Relaxed structures: CaPtGeSi2

In CaPtGeSi2, a fraction x of the Ca atoms was replaced by Sr. Every composition used one cell of 10 atoms with 2 of these sites, and the atoms and the lattice relaxed.

CaPtGeSi2 (Fmm2), relaxed in r2SCAN (our DFT code):
{"group": "Fmm2", "cell": {"a": 6.053, "b": 6.062, "c": 10.001}, "sites": [["Ca", "4a", 0, 0, 0.9975], ["Ge", "4a", 0, 0, 0.4021], ["Pt", "4a", 0, 0, 0.6489], ["Si", "8b", 0.25, 0.25, 0.2558]]}

CaPtGeSi2 (Fmm2), relaxed in PBEsol (our DFT code):
{"group": "Fmm2", "cell": {"a": 6.028, "b": 6.036, "c": 9.958}, "sites": [["Ca", "4a", 0, 0, 0.9974], ["Ge", "4a", 0, 0, 0.4023], ["Pt", "4a", 0, 0, 0.6483], ["Si", "8b", 0.25, 0.25, 0.256]]}

CaPtGeSi2 (Fmm2), relaxed in optB88-vdW (VASP):
{"group": "Fmm2", "cell": {"a": 6.13, "b": 6.141, "c": 10.018}, "sites": [["Ca", "4a", 0, 0, 0.0016], ["Ge", "4a", 0, 0, 0.5988], ["Pt", "4a", 0, 0, 0.3508], ["Si", "8b", 0.25, 0.25, 0.2443]]}

CaPtGeSi2 (Fmm2), relaxed in TPSS (VASP):
{"group": "Fmm2", "cell": {"a": 6.083, "b": 6.088, "c": 9.997}, "sites": [["Ca", "4a", 0, 0, 0.998], ["Ge", "4a", 0, 0, 0.4015], ["Pt", "4a", 0, 0, 0.6492], ["Si", "8b", 0.25, 0.25, 0.2557]]}

CaPtGeSi2 (Fmm2), relaxed in r2SCAN-L (VASP):
{"group": "Fmm2", "cell": {"a": 6.095, "b": 6.105, "c": 9.987}, "sites": [["Ca", "4a", 0, 0, 0.002], ["Ge", "4a", 0, 0, 0.5995], ["Pt", "4a", 0, 0, 0.3505], ["Si", "8b", 0.25, 0.25, 0.244]]}

CaPtGeSi2 (Fmm2), relaxed in WC (SIESTA):
{"group": "Fmm2", "cell": {"a": 6.066, "b": 6.071, "c": 9.998}, "sites": [["Ca", "4a", 0, 0, 0.9988], ["Ge", "4a", 0, 0, 0.401], ["Pt", "4a", 0, 0, 0.6482], ["Si", "8b", 0.25, 0.25, 0.2561]]}

SrCaPt2Ge2Si4 (Amm2), relaxed in PBEsol (our DFT code):
{"group": "Amm2", "cell": {"a": 6.095, "b": 6.094, "c": 9.964}, "sites": [["Ca", "2b", 0.5, 0, 0.4969], ["Ge", "2a", 0, 0, 0.4002], ["Ge", "2b", 0.5, 0, 0.9021], ["Pt", "2a", 0, 0, 0.6492], ["Pt", "2b", 0.5, 0, 0.1509], ["Si", "8f", 0.2518, 0.2481, 0.7554], ["Sr", "2a", 0, 0, 0.9992]]}

SrCaPt2Ge2Si4 (Amm2), relaxed in optB88-vdW (VASP):
{"group": "Amm2", "cell": {"a": 6.195, "b": 6.218, "c": 10.028}, "sites": [["Ca", "2b", 0.5, 0, 0.4981], ["Ge", "2a", 0, 0, 0.3987], ["Ge", "2b", 0.5, 0, 0.9006], ["Pt", "2a", 0, 0, 0.65], ["Pt", "2b", 0.5, 0, 0.1518], ["Si", "8f", 0.2523, 0.2479, 0.7551], ["Sr", "2a", 0, 0, 0.0008]]}

SrCaPt2Ge2Si4 (Amm2), relaxed in TPSS (VASP):
{"group": "Amm2", "cell": {"a": 6.149, "b": 6.159, "c": 10.0}, "sites": [["Ca", "2b", 0.5, 0, 0.4978], ["Ge", "2a", 0, 0, 0.399], ["Ge", "2b", 0.5, 0, 0.9011], ["Pt", "2a", 0, 0, 0.65], ["Pt", "2b", 0.5, 0, 0.1519], ["Si", "8f", 0.2522, 0.2477, 0.7551], ["Sr", "2a", 0, 0, 0.0001]]}

SrCaPt2Ge2Si4 (Amm2), relaxed in r2SCAN-L (VASP):
{"group": "Amm2", "cell": {"a": 6.167, "b": 6.193, "c": 9.986}, "sites": [["Ca", "2b", 0.5, 0, 0.4977], ["Ge", "2a", 0, 0, 0.3973], ["Ge", "2b", 0.5, 0, 0.8998], ["Pt", "2a", 0, 0, 0.6504], ["Pt", "2b", 0.5, 0, 0.1524], ["Si", "8f", 0.2528, 0.2473, 0.7554], ["Sr", "2a", 0, 0, 0.001]]}

SrCaPt2Ge2Si4 (Amm2), relaxed in HISS (our DFT code):
{"group": "Amm2", "cell": {"a": 6.081, "b": 6.061, "c": 10.034}, "sites": [["Ca", "2b", 0.5, 0, 0.4964], ["Ge", "2a", 0, 0, 0.4013], ["Ge", "2b", 0.5, 0, 0.9025], ["Pt", "2a", 0, 0, 0.6495], ["Pt", "2b", 0.5, 0, 0.1509], ["Si", "8f", 0.2515, 0.2484, 0.7554], ["Sr", "2a", 0, 0, 0.9981]]}

SrCaPt2Ge2Si4 (Amm2), relaxed in HSE06 (our DFT code):
{"group": "Amm2", "cell": {"a": 6.11, "b": 6.096, "c": 10.048}, "sites": [["Ca", "2b", 0.5, 0, 0.4968], ["Ge", "2a", 0, 0, 0.401], ["Ge", "2b", 0.5, 0, 0.9024], ["Pt", "2a", 0, 0, 0.6495], ["Pt", "2b", 0.5, 0, 0.151], ["Si", "8f", 0.2517, 0.2482, 0.7552], ["Sr", "2a", 0, 0, 0.9987]]}

SrCaPt2Ge2Si4 (Amm2), relaxed in WC (SIESTA):
{"group": "Amm2", "cell": {"a": 6.132, "b": 6.137, "c": 10.0}, "sites": [["Ca", "2b", 0.5, 0, 0.4983], ["Ge", "2a", 0, 0, 0.3987], ["Ge", "2b", 0.5, 0, 0.9007], ["Pt", "2a", 0, 0, 0.649], ["Pt", "2b", 0.5, 0, 0.1508], ["Si", "8f", 0.2519, 0.2481, 0.7556], ["Sr", "2a", 0, 0, 0.0005]]}

SrPtGeSi2 (Fmm2), relaxed in r2SCAN (our DFT code):
{"group": "Fmm2", "cell": {"a": 6.179, "b": 6.187, "c": 10.067}, "sites": [["Ge", "4a", 0, 0, 0.6005], ["Pt", "4a", 0, 0, 0.3477], ["Si", "8b", 0.25, 0.25, 0.2454], ["Sr", "4a", 0, 0, 0.0009]]}

SrPtGeSi2 (Fmm2), relaxed in PBEsol (our DFT code):
{"group": "Fmm2", "cell": {"a": 6.143, "b": 6.151, "c": 9.993}, "sites": [["Ge", "4a", 0, 0, 0.5999], ["Pt", "4a", 0, 0, 0.3487], ["Si", "8b", 0.25, 0.25, 0.2451], ["Sr", "4a", 0, 0, 0.0011]]}

SrPtGeSi2 (Fmm2), relaxed in HSE06 (our DFT code):
{"group": "Fmm2", "cell": {"a": 6.153, "b": 6.159, "c": 10.082}, "sites": [["Ge", "4a", 0, 0, 0.4006], ["Pt", "4a", 0, 0, 0.6518], ["Si", "8b", 0.25, 0.25, 0.2547], ["Sr", "4a", 0, 0, 0.9983]]}
